Relaxed structures: YAgTe2

In YAgTe2, every Ag atom was replaced by Na or Cu. Each began in the structure of YAgTe2, and the atoms and the lattice relaxed within its symmetry.

YAgTe2 (P-3m1), relaxed in WC (Quantum ESPRESSO):
{"group": "P-3m1", "cell": {"a": 4.293, "c": 6.877}, "sites": [["Ag", "1a", 0, 0, 0], ["Te", "2d", "1/3", "2/3", 0.2386], ["Y", "1b", 0, 0, 0.5]]}

YAgTe2 (P-3m1), relaxed in TM (VASP):
{"group": "P-3m1", "cell": {"a": 4.297, "c": 6.921}, "sites": [["Ag", "1a", 0, 0, 0], ["Te", "2d", "1/3", "2/3", 0.2388], ["Y", "1b", 0, 0, 0.5]]}

YAgTe2 (P-3m1), relaxed in B3PW91 (VASP):
{"group": "P-3m1", "cell": {"a": 4.362, "c": 7.063}, "sites": [["Ag", "1a", 0, 0, 0], ["Te", "2d", "1/3", "2/3", 0.2467], ["Y", "1b", 0, 0, 0.5]]}

YCuTe2 (P-3m1), relaxed in HSE06 (our DFT code):
{"group": "P-3m1", "cell": {"a": 4.242, "c": 6.749}, "sites": [["Cu", "1a", 0, 0, 0], ["Te", "2d", "1/3", "2/3", 0.2262], ["Y", "1b", 0, 0, 0.5]]}

YCuTe2 (P-3m1), relaxed in WC (Quantum ESPRESSO):
{"group": "P-3m1", "cell": {"a": 4.152, "c": 6.646}, "sites": [["Cu", "1a", 0, 0, 0], ["Te", "2d", "1/3", "2/3", 0.2186], ["Y", "1b", 0, 0, 0.5]]}

YCuTe2 (P-3m1), relaxed in SCAN (GPAW):
{"group": "P-3m1", "cell": {"a": 4.209, "c": 6.684}, "sites": [["Cu", "1a", 0, 0, 0], ["Te", "2d", "1/3", "2/3", 0.2209], ["Y", "1b", 0, 0, 0.5]]}

YCuTe2 (P-3m1), relaxed in B3PW91 (VASP):
{"group": "P-3m1", "cell": {"a": 4.25, "c": 6.752}, "sites": [["Cu", "1a", 0, 0, 0], ["Te", "2d", "1/3", "2/3", 0.2267], ["Y", "1b", 0, 0, 0.5]]}
